Triclinic In4Hf2WO12 from first principles

In4Hf2WO12 was derived from In4Sn3O12 (P1) by replacing 66.7% of the Sn by Hf in an ordered pattern, then replacing Sn by W.

We optimised the atoms and lattice with plane-wave r2SCAN in VASP. For comparison we relaxed it with the machine-learned potential PET-MAD-S 1.6.

Computing times, on virtual CPUs of a shared Intel Xeon server
Method | k-points | One run
r2SCAN (VASP) | 5×5×5 | 3.6 min on 12 CPUs
SCAN (VASP) | 5×5×5 | 9.9 min on 4 CPUs
PET-MAD-S 1.6 | n/a | under 1 s on 1 CPU
One run is the wall time to compute the 19-atom cell from scratch, at fixed geometry with those k-points, plus any analysis of its bands, orbitals and charges, which differs between methods.

The density of states is a broadened average over interpolated bands, and can be 20% or more from the value at the Fermi level itself.

Triclinic, P1 (No. 1), with a = 6.130 Å, b = 6.243 Å, c = 6.314 Å, α = 99.6°, β = 99.0°, γ = 99.3°
O (0.076, 0.562, 0.888), (0.217, 0.256, 0.302), (0.305, 0.752, 0.553), (0.336, 0.010, 0.929), (0.461, 0.376, 0.735), (0.472, 0.626, 0.171), (0.575, 0.106, 0.463), (0.727, 0.752, 0.806), (0.812, 0.280, 0.032), (0.807, 0.500, 0.454), (0.979, 0.143, 0.686), (0.993, 0.864, 0.290)
In (0.994, 0.009, 0.006), (0.090, 0.545, 0.256), (0.533, 0.287, 0.187), (0.706, 0.818, 0.464)
Hf (0.256, 0.073, 0.560), (0.400, 0.689, 0.862)
W (0.788, 0.387, 0.726)

At 0 K, PET-MAD-S 1.6 finds no imaginary vibration at the zone centre.

Property | r2SCAN | PET-MAD-S 1.6
Formation energy (eV/atom) | −2.429 | n/a
Volume per atom (Å³) | 12.15 | 12.04
Bulk modulus (GPa) | n/a | 187
Density of states within 0.4 eV of E_F (states/eV per atom) | 0.25 | n/a

It has no band gap in r2SCAN, and the states at the Fermi level are mainly W d.